Crystal record: Cu4S3O (I-42m)

This crystal was derived from CuO (C2/c) by replacing 75% of the O by S in an ordered pattern.

Structure relaxed by r2SCAN in a DFT program. Relaxed separately: the hybrid HSE06, PBEsol and the machine-learned potential MACE-MPA-0.

Computing times, on virtual CPUs of a shared AMD EPYC server
Method | k-points | One run
r2SCAN | 9×9×9 | 2.1 min on 1 CPU
PBEsol | 9×9×9 | 66 s on 1 CPU
r2SCAN+D4 | 9×9×9 | 80 s on 1 CPU
HSE06 | 7×7×7 | 1.7 min on 6 CPUs
MACE-MPA-0 | n/a | under 1 s on 1 CPU
PBEsol+DMFT (w2dynamics) | 8×8×8 | not given
One run is the wall time to compute the 8-atom cell from scratch, at fixed geometry with those k-points, plus any analysis of its bands, orbitals and charges, which differs between methods. DMFT's k-points and times are for primitive cells, which can have fewer atoms, and one run covers its bands and all the iterations of its loop.

The formation energy's elemental references include the S8 molecule. HSE06 tends to make a metal's bands too wide and its moments too large, so a GGA is often nearer to measurement. The density of states is a broadened average over interpolated bands, and can be 20% or more from the value at the Fermi level itself.

{"space_group": "I-42m (No. 121)", "abc_angstrom": [4.642, 4.642, 11.694], "angles": [90, 90, 90], "sites": [["S", "4e", 0, 0, 0.2421], ["S", "2a", 0, 0, 0], ["O", "2b", 0, 0, 0.5], ["Cu", "8i", 0.2715, 0.2715, 0.1154]]}

Property | r2SCAN | HSE06 | PBEsol | MACE-MPA-0
Formation energy (eV/atom) | −0.283 | −0.139 | −0.223 | −0.235
Volume per atom (Å³) | 15.75 | 16.03 | 15.39 | 15.81
Bulk modulus (GPa) | n/a | n/a | n/a | 69
Density of states within 0.4 eV of E_F (states/eV per atom) | 0.43 | 0.33 | 0.42 | n/a

It has no band gap in r2SCAN, and the states at the Fermi level are mainly S p and Cu d. It has none in HSE06 either. Dynamical mean-field theory (PBEsol+DMFT in w2dynamics; U = 9.4 eV and J = 0.98 eV on Cu d; a static U of 8 eV on O p and 3 eV on S p) describes the paramagnet at 600 K. Such results depend on U and J, and some true Mott insulators stay metals. The paramagnet is a Fermi liquid. It has a mass enhancement of 1.0 and no large unscreened d moment.

At 0 K, r2SCAN finds no imaginary vibration at the zone centre, though PBEsol finds almost no stiffness against one strain. Its r2SCAN energy of mixing from CuO and CuS in the P42/mmc structure is +63 meV/atom.